Relaxed structures: Pb2Cd2SSe3

Hydrostatic pressure was applied to Pb2Cd2SSe3. The atoms and the lattice relaxed at each pressure.

Pb2Cd2SSe3 (Cm), relaxed in HSE06 (VASP):
{"group": "Cm", "cell": {"a": 13.759, "b": 4.154, "c": 7.204, "beta": 100.09}, "sites": [["Cd", "2a", 0.002, 0.5, 0.5085], ["Cd", "2a", 0.0051, 0, 0.9943], ["Pb", "2a", 0.2463, 0, 0.7546], ["Pb", "2a", 0.2503, 0.5, 0.2442], ["S", "2a", 0.1137, 0.5, 0.8723], ["Se", "2a", 0.1101, 0, 0.3686], ["Se", "2a", 0.3862, 0, 0.126], ["Se", "2a", 0.3864, 0.5, 0.6314]]}

Pb2Cd2SSe3 (Cm), relaxed in r2SCAN (VASP):
{"group": "Cm", "cell": {"a": 13.798, "b": 4.155, "c": 7.202, "beta": 100.06}, "sites": [["Cd", "2a", 0.4951, 0.5, 0.0056], ["Cd", "2a", 0.4982, 0, 0.4918], ["Pb", "2a", 0.2497, 0, 0.7556], ["Pb", "2a", 0.2538, 0.5, 0.2455], ["S", "2a", 0.3873, 0, 0.1284], ["Se", "2a", 0.1127, 0.5, 0.8733], ["Se", "2a", 0.1139, 0, 0.3692], ["Se", "2a", 0.3892, 0.5, 0.6307]]}

Pb2Cd2SSe3 (Cm), at 1.5 GPa, relaxed in HSE06 (VASP):
{"group": "Cm", "cell": {"a": 13.648, "b": 4.123, "c": 7.149, "beta": 100.08}, "sites": [["Cd", "2a", 0.0018, 0.5, 0.5083], ["Cd", "2a", 0.005, 0, 0.9943], ["Pb", "2a", 0.2461, 0, 0.7545], ["Pb", "2a", 0.2502, 0.5, 0.2444], ["S", "2a", 0.1131, 0.5, 0.8717], ["Se", "2a", 0.1109, 0, 0.3693], ["Se", "2a", 0.3858, 0.5, 0.6307], ["Se", "2a", 0.3872, 0, 0.1267]]}

Pb2Cd2SSe3 (Cm), at 1.5 GPa, relaxed in PBEsol (GPAW):
{"group": "Cm", "cell": {"a": 13.472, "b": 4.08, "c": 7.066, "beta": 100.09}, "sites": [["Cd", "2a", 0.0014, 0.5, 0.5081], ["Cd", "2a", 0.0053, 0, 0.9942], ["Pb", "2a", 0.2458, 0, 0.7548], ["Pb", "2a", 0.2501, 0.5, 0.2439], ["S", "2a", 0.1115, 0.5, 0.8706], ["Se", "2a", 0.1109, 0, 0.3698], ["Se", "2a", 0.3858, 0.5, 0.6305], ["Se", "2a", 0.3893, 0, 0.128]]}

Pb2Cd2SSe3 (Cm), at 1.5 GPa, relaxed in r2SCAN (VASP):
{"group": "Cm", "cell": {"a": 13.687, "b": 4.125, "c": 7.146, "beta": 100.04}, "sites": [["Cd", "2a", 0.4951, 0.5, 0.0055], ["Cd", "2a", 0.4985, 0, 0.4921], ["Pb", "2a", 0.2498, 0, 0.7557], ["Pb", "2a", 0.254, 0.5, 0.2455], ["S", "2a", 0.3875, 0, 0.1288], ["Se", "2a", 0.1121, 0.5, 0.8728], ["Se", "2a", 0.1142, 0, 0.3693], ["Se", "2a", 0.3888, 0.5, 0.6303]]}

Pb2Cd2SSe3 (Cm), at 3 GPa, relaxed in HSE06 (VASP):
{"group": "Cm", "cell": {"a": 13.547, "b": 4.096, "c": 7.099, "beta": 100.07}, "sites": [["Cd", "2a", 0.0016, 0.5, 0.5082], ["Cd", "2a", 0.0049, 0, 0.9943], ["Pb", "2a", 0.2459, 0, 0.7545], ["Pb", "2a", 0.2502, 0.5, 0.2444], ["S", "2a", 0.1127, 0.5, 0.8712], ["Se", "2a", 0.1114, 0, 0.3698], ["Se", "2a", 0.3852, 0.5, 0.6303], ["Se", "2a", 0.388, 0, 0.1273]]}

Pb2Cd2SSe3 (Cm), at 3 GPa, relaxed in PBEsol (GPAW):
{"group": "Cm", "cell": {"a": 13.378, "b": 4.054, "c": 7.02, "beta": 100.08}, "sites": [["Cd", "2a", 0.0014, 0.5, 0.5082], ["Cd", "2a", 0.0053, 0, 0.9942], ["Pb", "2a", 0.2457, 0, 0.755], ["Pb", "2a", 0.25, 0.5, 0.2437], ["S", "2a", 0.1113, 0.5, 0.8703], ["Se", "2a", 0.1112, 0, 0.3701], ["Se", "2a", 0.3854, 0.5, 0.6302], ["Se", "2a", 0.3898, 0, 0.1283]]}

Pb2Cd2SSe3 (Cm), at 3 GPa, relaxed in r2SCAN (VASP):
{"group": "Cm", "cell": {"a": 13.591, "b": 4.096, "c": 7.097, "beta": 100.03}, "sites": [["Cd", "2a", 0.4951, 0.5, 0.0056], ["Cd", "2a", 0.4986, 0, 0.4921], ["Pb", "2a", 0.2498, 0, 0.7557], ["Pb", "2a", 0.2541, 0.5, 0.2454], ["S", "2a", 0.3879, 0, 0.1292], ["Se", "2a", 0.1114, 0.5, 0.8723], ["Se", "2a", 0.1148, 0, 0.3699], ["Se", "2a", 0.3883, 0.5, 0.6298]]}

Pb2Cd2SSe3 (Cm), at 4.5 GPa, relaxed in HSE06 (VASP):
{"group": "Cm", "cell": {"a": 13.455, "b": 4.071, "c": 7.054, "beta": 100.07}, "sites": [["Cd", "2a", 0.0014, 0.5, 0.5081], ["Cd", "2a", 0.0049, 0, 0.9943], ["Pb", "2a", 0.2459, 0, 0.7545], ["Pb", "2a", 0.2501, 0.5, 0.2443], ["S", "2a", 0.1125, 0.5, 0.8709], ["Se", "2a", 0.1118, 0, 0.3701], ["Se", "2a", 0.3849, 0.5, 0.63], ["Se", "2a", 0.3885, 0, 0.1277]]}

Pb2Cd2SSe3 (Cm), at 4.5 GPa, relaxed in PBEsol (GPAW):
{"group": "Cm", "cell": {"a": 13.289, "b": 4.031, "c": 6.978, "beta": 100.08}, "sites": [["Cd", "2a", 0.0013, 0.5, 0.5082], ["Cd", "2a", 0.0053, 0, 0.9941], ["Pb", "2a", 0.2456, 0, 0.7551], ["Pb", "2a", 0.25, 0.5, 0.2435], ["S", "2a", 0.1111, 0.5, 0.87], ["Se", "2a", 0.1114, 0, 0.3704], ["Se", "2a", 0.3851, 0.5, 0.63], ["Se", "2a", 0.3902, 0, 0.1286]]}

Pb2Cd2SSe3 (Cm), at 4.5 GPa, relaxed in r2SCAN (VASP):
{"group": "Cm", "cell": {"a": 13.504, "b": 4.071, "c": 7.051, "beta": 100.03}, "sites": [["Cd", "2a", 0.495, 0.5, 0.0056], ["Cd", "2a", 0.4987, 0, 0.4922], ["Pb", "2a", 0.2499, 0, 0.7559], ["Pb", "2a", 0.2542, 0.5, 0.2452], ["S", "2a", 0.3882, 0, 0.1296], ["Se", "2a", 0.1109, 0.5, 0.8719], ["Se", "2a", 0.1152, 0, 0.3701], ["Se", "2a", 0.3879, 0.5, 0.6295]]}
